Computed properties of Sc5GaP6 (P4/mmm)

This crystal was built from Sc5InN6 (P4/mmm; itself made from ScN by substitution) by replacing In by Ga, then replacing N by P.

Method
VASP relaxed the cell in r2SCAN, with PBE PAW potentials (P, Sc_sv, Ga_d), a 520 eV cutoff, Gaussian smearing of 0.1 eV. A copy was also relaxed with PBEsol (VASP) and the machine-learned potential PET-OMAD-S.

Computing times, on virtual CPUs of a shared Intel Xeon server
Method | k-points | One run
r2SCAN (VASP) | 9×9×2 | 2.9 min on 4 CPUs
PBEsol (VASP) | 9×9×2 | 2.7 min on 2 CPUs
HSE06 (VASP) | 5×5×1 | 4.9 min on 12 CPUs
PET-OMAD-S | n/a | under 1 s on 1 CPU
One run is the wall time to compute the 12-atom cell from scratch, at fixed geometry with those k-points, plus any analysis of its bands, orbitals and charges, which differs between methods.

A machine-learned potential finds that this structure, once disturbed, distorts and gains at least 9 meV per atom. The formation energy's elemental references include orthorhombic P. The density of states is a broadened average over interpolated bands, and can be 20% or more from the value at the Fermi level itself.

Structure
Tetragonal, P4/mmm (No. 123), with a = 3.733 Å, c = 16.110 Å
P 2g (0, 0, 0.1667), 1c (1/2, 1/2, 0), 2h (1/2, 1/2, 0.3344), 1b (0, 0, 1/2)
Sc 2g (0, 0, 0.3339), 2h (1/2, 1/2, 0.1683), 1d (1/2, 1/2, 1/2)
Ga 1a (0, 0, 0)

Properties
Formation energy (eV/atom): r2SCAN gives −1.364, PBEsol gives −1.242, PET-OMAD-S gives −1.257
Volume per atom (Å³): r2SCAN gives 18.70, PBEsol gives 18.05, PET-OMAD-S gives 18.00
Bulk modulus (GPa): PET-OMAD-S gives 95
Density of states within 0.4 eV of E_F (states/eV per atom): r2SCAN gives 0.19, PBEsol gives 0.24

It has no band gap in r2SCAN, and the states at the Fermi level are mainly P p and Sc d.

Stability
At 0 K, PET-OMAD-S finds it unstable, with imaginary vibration in a supercell of 48 atoms (down to 40i cm⁻¹).